KScNiCl6 (P312)

KScNiCl6 was derived from KScCoCl6 (P312) by replacing Co by Ni.

How was it computed?
r2SCAN: meta-GGA DFT (our DFT code), gave the structure
G0W0@HSE06: many-body GW (VASP), at the r2SCAN geometry
PBEsol: plane-wave DFT (our DFT code), relaxed for itself

Computing times, on virtual CPUs of a shared Intel Xeon server
Method | k-points | One run
r2SCAN (our DFT code) | 5×5×4 | 3.2 min on 1 CPU
PBEsol (our DFT code) | 5×5×4 | 2.3 min on 1 CPU
MS-B86bl (VASP) | 5×5×4 | not given
r2SCAN+rVV10 (our DFT code) | 5×5×4 | 2.7 min on 1 CPU
HSE06 (Quantum ESPRESSO) | 3×3×2 | not given
G0W0@HSE06 (VASP) | 2×2×2 | not given
evGW0@r2SCAN (VASP) | 2×2×2 | not given
PBEsol+DMFT (w2dynamics) | 6×6×6 | not given
One run is the wall time to compute the 9-atom cell from scratch, at fixed geometry with those k-points, plus any analysis of its bands, orbitals and charges, which differs between methods. DMFT's k-points and times are for primitive cells, which can have fewer atoms, and one run covers its bands and all the iterations of its loop.

The G0W0@HSE06 gap is rough, as its basis and k-mesh aren't fully converged. Bulk KScNiCl6 was computed with parallel spins. At its relaxed geometry under PBEsol, the lower of two antiparallel starts ends within 15 meV per magnetic atom, so the true order is left open.

Where are the atoms?
The crystal is trigonal (P312). Its primitive cell in extended XYZ format, in Å:
9
Lattice="6.3517 0 0 -3.1758 5.5007 0 0 0 6.9767" pbc="T T T"
Cl -1.121 2.046 4.884
Cl 1.964 3.506 4.884
Cl -0.843 5.449 4.884
Cl 0.843 5.449 2.093
Cl 1.121 2.046 2.093
Cl -1.964 3.506 2.093
K 0 0 0
Sc 3.176 1.834 3.488
Ni 0 3.667 3.488

What does the calculation predict?
Method | Band gap (eV) | Formation energy (eV/atom) | Spin moment per atom (μB) | Volume per atom (Å³)
r2SCAN | 2.77 | −1.957 | 0.22 | 27.08
G0W0@HSE06 | 7.30 | n/a | n/a | n/a
PBEsol | 1.43 | −1.652 | 0.22 | 26.37

In r2SCAN the valence edge is mainly Cl p and Ni d; the conduction edge is mainly Ni d. The self-consistent evGW0@r2SCAN in the program VASP gives a band gap of 6.42 eV. The hybrid HISS in our DFT code has no result, as its electronic state failed the program's own checks. Dynamical mean-field theory (PBEsol+DMFT in w2dynamics; U = 8.9 eV and J = 0.93 eV on Ni d; a static U of 4 eV on Cl p) describes the paramagnet at 600 K. Such results depend on U and J, and a gap is typically 0.6 eV off. The paramagnet is an insulator, whose states are 60% Ni d just below the gap and 1% just above. It has a gap of about 3.7 eV and unscreened d moments of up to 1.9 μB.

What is known of its stability?
At 0 K, r2SCAN finds no imaginary vibration at the zone centre.